Relaxed structures: W3MoGeSi7

Biaxial strain was applied to W3MoGeSi7 in the (010) plane. Positive strain is tensile. Indices refer to the conventional cell of the ordered crystal (Pm). The atoms and the rest of the lattice relaxed, so that the only stress is the imposed one.

W3MoGeSi7 (Pm), -1% biaxial strain in the (010) plane, relaxed in r2SCAN (VASP):
{"group": "Pm", "cell": {"a": 4.493, "b": 4.579, "c": 7.81, "beta": 90.3}, "sites": [["Ge", "1a", 0.9997, 0, 0.334], ["Mo", "1b", 0.2499, 0.5, 0.75], ["Si", "1a", 0.0015, 0, 0.6711], ["Si", "1a", 0.4977, 0, 0.8315], ["Si", "1a", 0.5031, 0, 0.163], ["Si", "1b", 0.2463, 0.5, 0.0817], ["Si", "1b", 0.2561, 0.5, 0.4195], ["Si", "1b", 0.748, 0.5, 0.5833], ["Si", "1b", 0.7518, 0.5, 0.9166], ["W", "1a", 0.501, 0, 0.5033], ["W", "1a", 0.9998, 0, 0.9974], ["W", "1b", 0.7451, 0.5, 0.2486]]}

W3MoGeSi7 (Pm), -1% biaxial strain in the (010) plane, relaxed in PBEsol (GPAW):
{"group": "Pm", "cell": {"a": 4.5, "b": 4.568, "c": 7.801, "beta": 90.05}, "sites": [["Ge", "1a", 0.0001, 0, 0.3341], ["Mo", "1b", 0.2499, 0.5, 0.7499], ["Si", "1a", 0.0013, 0, 0.6709], ["Si", "1a", 0.4979, 0, 0.8317], ["Si", "1a", 0.5026, 0, 0.1631], ["Si", "1b", 0.2466, 0.5, 0.0818], ["Si", "1b", 0.2556, 0.5, 0.4195], ["Si", "1b", 0.7488, 0.5, 0.5836], ["Si", "1b", 0.7511, 0.5, 0.9163], ["W", "1a", 0.5011, 0, 0.5032], ["W", "1a", 0.9997, 0, 0.9975], ["W", "1b", 0.7452, 0.5, 0.2486]]}

W3MoGeSi7 (Pm), -2% biaxial strain in the (010) plane, relaxed in r2SCAN (VASP):
{"group": "Pm", "cell": {"a": 4.448, "b": 4.595, "c": 7.732, "beta": 90.3}, "sites": [["Ge", "1a", 0.0001, 0, 0.3341], ["Mo", "1b", 0.2499, 0.5, 0.75], ["Si", "1a", 0.0011, 0, 0.6708], ["Si", "1a", 0.4981, 0, 0.8318], ["Si", "1a", 0.5026, 0, 0.1631], ["Si", "1b", 0.2469, 0.5, 0.0818], ["Si", "1b", 0.2552, 0.5, 0.4193], ["Si", "1b", 0.7484, 0.5, 0.5835], ["Si", "1b", 0.7514, 0.5, 0.9164], ["W", "1a", 0.5009, 0, 0.5032], ["W", "1a", 0.9998, 0, 0.9974], ["W", "1b", 0.7456, 0.5, 0.2487]]}

W3MoGeSi7 (Pm), -2% biaxial strain in the (010) plane, relaxed in PBEsol (GPAW):
{"group": "Pm", "cell": {"a": 4.454, "b": 4.584, "c": 7.722, "beta": 90.05}, "sites": [["Ge", "1a", 0.0004, 0, 0.3341], ["Mo", "1b", 0.2499, 0.5, 0.75], ["Si", "1a", 0.001, 0, 0.6706], ["Si", "1a", 0.4983, 0, 0.8319], ["Si", "1a", 0.5021, 0, 0.1631], ["Si", "1b", 0.2472, 0.5, 0.0819], ["Si", "1b", 0.2548, 0.5, 0.4193], ["Si", "1b", 0.7491, 0.5, 0.5838], ["Si", "1b", 0.7509, 0.5, 0.9161], ["W", "1a", 0.501, 0, 0.5031], ["W", "1a", 0.9997, 0, 0.9975], ["W", "1b", 0.7457, 0.5, 0.2487]]}

W3MoGeSi7 (Pm), -3% biaxial strain in the (010) plane, relaxed in r2SCAN (VASP):
{"group": "Pm", "cell": {"a": 4.402, "b": 4.611, "c": 7.653, "beta": 90.3}, "sites": [["Ge", "1a", 0.0003, 0, 0.334], ["Mo", "1b", 0.2499, 0.5, 0.75], ["Si", "1a", 0.0008, 0, 0.6705], ["Si", "1a", 0.4985, 0, 0.8321], ["Si", "1a", 0.5021, 0, 0.1632], ["Si", "1b", 0.2475, 0.5, 0.0819], ["Si", "1b", 0.2544, 0.5, 0.4191], ["Si", "1b", 0.7488, 0.5, 0.5837], ["Si", "1b", 0.7511, 0.5, 0.9162], ["W", "1a", 0.5008, 0, 0.5031], ["W", "1a", 0.9998, 0, 0.9975], ["W", "1b", 0.7461, 0.5, 0.2488]]}

W3MoGeSi7 (Pm), -3% biaxial strain in the (010) plane, relaxed in PBEsol (GPAW):
{"group": "Pm", "cell": {"a": 4.409, "b": 4.6, "c": 7.643, "beta": 90.05}, "sites": [["Ge", "1a", 0.0007, 0, 0.334], ["Mo", "1b", 0.2499, 0.5, 0.75], ["Si", "1a", 0.0007, 0, 0.6703], ["Si", "1a", 0.4986, 0, 0.8322], ["Si", "1a", 0.5017, 0, 0.1632], ["Si", "1b", 0.2477, 0.5, 0.0819], ["Si", "1b", 0.254, 0.5, 0.4192], ["Si", "1b", 0.7494, 0.5, 0.584], ["Si", "1b", 0.7506, 0.5, 0.9159], ["W", "1a", 0.5009, 0, 0.503], ["W", "1a", 0.9997, 0, 0.9975], ["W", "1b", 0.7461, 0.5, 0.2489]]}

W3MoGeSi7 (Pm), -3% biaxial strain in the (010) plane, other dimensions held, relaxed in r2SCAN (VASP):
{"group": "Pm", "cell": {"a": 4.402, "b": 4.562, "c": 7.653, "beta": 90.3}, "sites": [["Ge", "1a", 0.0006, 0, 0.3341], ["Mo", "1b", 0.2499, 0.5, 0.75], ["Si", "1a", 0.0006, 0, 0.6705], ["Si", "1a", 0.4986, 0, 0.8321], ["Si", "1a", 0.5019, 0, 0.1631], ["Si", "1b", 0.2476, 0.5, 0.0819], ["Si", "1b", 0.2544, 0.5, 0.4191], ["Si", "1b", 0.749, 0.5, 0.5838], ["Si", "1b", 0.7509, 0.5, 0.9162], ["W", "1a", 0.501, 0, 0.5031], ["W", "1a", 0.9997, 0, 0.9975], ["W", "1b", 0.7459, 0.5, 0.2488]]}

W3MoGeSi7 (Pm), -3% biaxial strain in the (010) plane, other dimensions held, relaxed in PBEsol (GPAW):
{"group": "Pm", "cell": {"a": 4.409, "b": 4.551, "c": 7.643, "beta": 90.05}, "sites": [["Ge", "1a", 0.0009, 0, 0.3341], ["Mo", "1b", 0.2499, 0.5, 0.75], ["Si", "1a", 0.0006, 0, 0.6703], ["Si", "1a", 0.4987, 0, 0.8322], ["Si", "1a", 0.5015, 0, 0.1631], ["Si", "1b", 0.2478, 0.5, 0.082], ["Si", "1b", 0.254, 0.5, 0.4192], ["Si", "1b", 0.7496, 0.5, 0.584], ["Si", "1b", 0.7504, 0.5, 0.9158], ["W", "1a", 0.501, 0, 0.503], ["W", "1a", 0.9996, 0, 0.9976], ["W", "1b", 0.7459, 0.5, 0.2488]]}
